Computed properties of CsAuHgS2 (Cmme)

The starting structure is a calculated one, made by putting other elements into a structure from the Materials Project or the Crystallography Open Database and relaxing it with the learned potential PET-OMat.

The geometry is from r2SCAN (VASP, 520 eV cutoff) under symmetry constraints. Single-point runs followed with G0W0@HSE06 (VASP). Values from PBEsol (VASP) follow a separate relaxation.

Computing times, on virtual CPUs of a shared Intel Xeon server
Method | k-points | One run
r2SCAN (VASP) | 4×4×4 | 4 min on 4 CPUs
PBEsol (VASP) | 4×4×4 | 3.8 min on 1 CPU
mBJ (VASP) | 4×4×4 | 4 min on 2 CPUs
MGGAC (VASP) | 4×4×4 | 4.2 min on 2 CPUs
DD-RSH-CAM (VASP) | 3×3×2 | 5.4 min on 16 CPUs
HSE06 (VASP) | 3×3×2 | 2.9 min on 16 CPUs
G0W0@HSE06 (VASP) | 2×2×2 | 37 min on 16 CPUs
evGW@r2SCAN (VASP) | 2×2×2 | 32 min on 16 CPUs
One run is the wall time to compute the 10-atom cell from scratch, at fixed geometry with those k-points, plus any analysis of its bands, orbitals and charges, which differs between methods. One run of DD-RSH-CAM (VASP) leaves out the run for its permittivity.

The G0W0@HSE06 gap is rough, as its basis and k-mesh aren't fully converged. Spin-orbit coupling is left out of the properties listed below, though the crystal holds Hg. The formation energy's elemental references include the S8 molecule.

Orthorhombic, Cmme (No. 67), with a = 6.830 Å, b = 13.722 Å, c = 6.308 Å
S 8m (0, 0.1063, 0.216)
Cs 4g (0, 1/4, 0.738)
Au 4d (0, 0, 1/2)
Hg 4a (1/4, 0, 0)

Property | Method and value
Band gap (eV) | r2SCAN gives 1.92, G0W0@HSE06 gives 2.91, PBEsol gives 1.52
Formation energy (eV/atom) | r2SCAN gives −0.654, PBEsol gives −0.548
Volume per atom (Å³) | r2SCAN gives 29.56, PBEsol gives 28.22
Bulk modulus (GPa) | r2SCAN gives 20, PBEsol gives 19

In r2SCAN the gap is indirect; the valence edge is mainly S p and Au d; the conduction edge is mainly Hg s, S p, S s and Au d. evGW@r2SCAN tends to overestimate gaps. The self-consistent evGW@r2SCAN in the program VASP gives a band gap of 3.01 eV. The machine-learned potential MACE-MPA-0 disagrees on the volume per atom, giving 32.07 Å³.

At 0 K, PBEsol finds a vibration that is very soft or unstable.